Relaxed structures: ZrTi2N3

Films of ZrTi2N3 with (010) faces were cut to different thicknesses. Each has the bulk's composition, and bare surfaces. The in-plane lattice was held at the bulk's, and all atoms relaxed.

The (010) surface of ZrTi2N3 (Immm), 4.4 Å film, relaxed in PBE (VASP):
12
Lattice="9.2917 0 0 0 3.0946 0 0 0 15.1949" pbc="T T F"
N 2.991 0.002 6.443
N 6.301 0.002 6.443
Zr 4.646 1.549 6.449
N 0 0.002 6.582
Ti 1.522 1.549 6.676
Ti 7.77 1.549 6.676
Ti 3.124 0.002 8.519
Ti 6.168 0.002 8.519
N 4.646 1.549 8.613
Zr 0 0.002 8.746
N 1.655 1.549 8.752
N 7.637 1.549 8.752

The (010) surface of ZrTi2N3 (Immm), 6.6 Å film, relaxed in PBE (VASP):
18
Lattice="9.2917 0 0 0 3.0946 0 0 0 17.3898" pbc="T T F"
N 0 0.003 6.429
N 3.011 0.003 6.447
N 6.28 0.003 6.447
Zr 4.646 1.55 6.582
Ti 1.542 1.55 6.671
Ti 7.75 1.55 6.671
Zr 0 0.003 8.695
Ti 3.063 0.003 8.695
Ti 6.229 0.003 8.695
N 1.621 1.55 8.695
N 4.646 1.55 8.695
N 7.671 1.55 8.695
Ti 1.542 1.55 10.719
Ti 7.75 1.55 10.719
Zr 4.646 1.55 10.808
N 3.011 0.003 10.943
N 6.28 0.003 10.943
N 0 0.003 10.961

The (010) surface of ZrTi2N3 (Immm), 8.8 Å film, relaxed in PBE (VASP):
24
Lattice="9.2917 0 0 0 3.0946 0 0 0 19.5847" pbc="T T F"
N 0 0.003 6.469
N 3.008 0.003 6.478
N 6.284 0.003 6.478
Zr 4.646 1.551 6.541
Ti 1.512 1.551 6.682
Ti 7.78 1.551 6.682
N 4.646 1.551 8.604
Zr 0 0.003 8.75
Ti 3.055 0.003 8.735
Ti 6.237 0.003 8.735
N 1.627 1.551 8.702
N 7.664 1.551 8.702
Zr 4.646 1.551 10.835
N 3.018 0.003 10.883
N 6.273 0.003 10.883
Ti 1.591 1.551 10.85
Ti 7.701 1.551 10.85
N 0 0.003 10.981
Ti 3.134 0.003 12.902
Ti 6.158 0.003 12.902
Zr 0 0.003 13.043
N 1.638 1.551 13.107
N 4.646 1.551 13.116
N 7.654 1.551 13.107
